Computed properties of Ta3NbS10 (Pmm2)

This crystal was built from Ta3NbO10 (Pm; itself made from Ta2O5 by substitution) by replacing O by S.

We optimised the atoms and lattice with plane-wave PBEsol in VASP, keeping the symmetry. For comparison we relaxed it with the machine-learned potential MACE-MPA-0.

Computing times, on virtual CPUs of a shared server
Method | k-points | One run
PBEsol (VASP) | 7×7×2 | 3.3 min on 8 CPUs
MACE-MPA-0 | n/a | under 1 s on 1 CPU
One run is the wall time to compute the 14-atom cell from scratch, at fixed geometry with those k-points, plus any analysis of its bands, orbitals and charges, which differs between methods.

A machine-learned potential finds that this structure, once disturbed, distorts and gains at least 66 meV per atom. The density of states is a broadened average over interpolated bands, and can be 20% or more from the value at the Fermi level itself. The formation energy's elemental references include the S8 molecule.

data_Ta3NbS10
_symmetry_space_group_name_H-M 'Pmm2'
_symmetry_Int_Tables_number 25
_cell_length_a 4.721
_cell_length_b 4.808
_cell_length_c 14.784
_cell_angle_alpha 90
_cell_angle_beta 90
_cell_angle_gamma 90
loop_
_atom_site_label
_atom_site_fract_x
_atom_site_fract_y
_atom_site_fract_z
S1 0.5 0.5 0.5823
S2 0.5 0.5 0.908
S3 0 0 0.5872
S4 0 0 0.9288
S5 0 0.5 0.7457
S6 0.5 0 0.0921
S7 0.5 0 0.4176
S8 0 0.5 0.0716
S9 0 0.5 0.4117
S10 0 0 0.2549
Nb1 0 0.5 0.5787
Ta1 0 0.5 0.8976
Ta2 0 0 0.1026
Ta3 0 0 0.4213

At 0 K, MACE-MPA-0 finds it unstable, with imaginary vibration at the zone centre (down to 119i cm⁻¹).

Property | Method and value
Formation energy (eV/atom) | PBEsol gives −0.657, MACE-MPA-0 gives −0.621
Volume per atom (Å³) | PBEsol gives 23.97, MACE-MPA-0 gives 24.88
Density of states within 0.4 eV of E_F (states/eV per atom) | PBEsol gives 0.45

It has no band gap in PBEsol, and the states at the Fermi level are mainly S p.